Monoclinic In2Al6As6BiSb from first principles

This crystal was derived from InAl3As3Sb (P3m1; itself made from AlAs by substitution) by replacing 50% of the Sb by Bi in an ordered pattern.

How was it computed?
VASP relaxed the cell in HSE06, with PBE PAW potentials (Al, As, In_d, Sb_GW, Bi_d), a 450 eV cutoff, Gaussian smearing of 0.02 eV, 25% exact exchange screened at 0.2 1/Å, and energies, forces and stresses corrected to twice the k-points along each axis by r2SCAN's change. A copy was also relaxed with r2SCAN (VASP).

Computing times, on virtual CPUs of a shared Intel Xeon server
Method | k-points | One run
HSE06 (VASP) | 3×3×3 | 16 min on 16 CPUs
r2SCAN (VASP) | 6×6×6 | 4.5 min on 16 CPUs
HLE17 (VASP) | 6×6×6 | 6.7 min on 8 CPUs
PBEsol0 (VASP) | 3×3×3 | 10 min on 16 CPUs
One run is the wall time to compute the 16-atom cell from scratch, at fixed geometry with those k-points, plus any analysis of its bands, orbitals and charges, which differs between methods. Semilocal runs correct the energies, forces and stresses of HSE06 (VASP) for a coarse k-mesh, and a single run's time leaves them out.

Spin-orbit coupling is left out of the properties listed below, though the crystal holds Bi and Sb. The HSE06 k-mesh is coarse, which can put its gap about 0.1 eV off.

Where are the atoms?
The crystal is monoclinic, Cm (No. 8), with a = 28.484 Å, b = 4.181 Å, c = 7.234 Å, β = 104.7°. Its sites are Al 2a (0.5012, 0, 0.169), 2a (0.0013, 0, 0.667), 2a (0.1173, 0, 0.117), 2a (0.6193, 0, 0.619), 2a (0.7541, 0, 0.425), 2a (0.2537, 0, 0.916); As 2a (0.5910, 0, 0.259), 2a (0.0913, 0, 0.757), 2a (0.8431, 0, 0.511), 2a (0.3429, 0, 0.009), 2a (0.4738, 0, 0.474), 2a (0.9744, 0, 0.974); In 2a (0.3776, 0, 0.378), 2a (0.8784, 0, 0.879); Bi 2a (0.2160, 0, 0.216); Sb 2a (0.7165, 0, 0.717).

What is known of its stability?
At 0 K, the machine-learned potential PET-MAD-S 1.6+D3(BJ) finds no imaginary vibration in a supercell of 32 atoms.

What does the calculation predict?
Band gap (eV): HSE06 gives 0.75, r2SCAN gives 0.47
Formation energy (eV/atom): HSE06 gives −0.401, r2SCAN gives −0.393
Volume per atom (Å³): HSE06 gives 26.04, r2SCAN gives 26.10

In HSE06 the valence edge is mainly Sb p and Bi p; the conduction edge is mainly As s, Al s and In s. The hybrid PBEsol0 in the program VASP disagrees on the band gap, giving 1.23 eV. PBEsol in the program VASP disagrees on the band gap, giving 0.00 eV.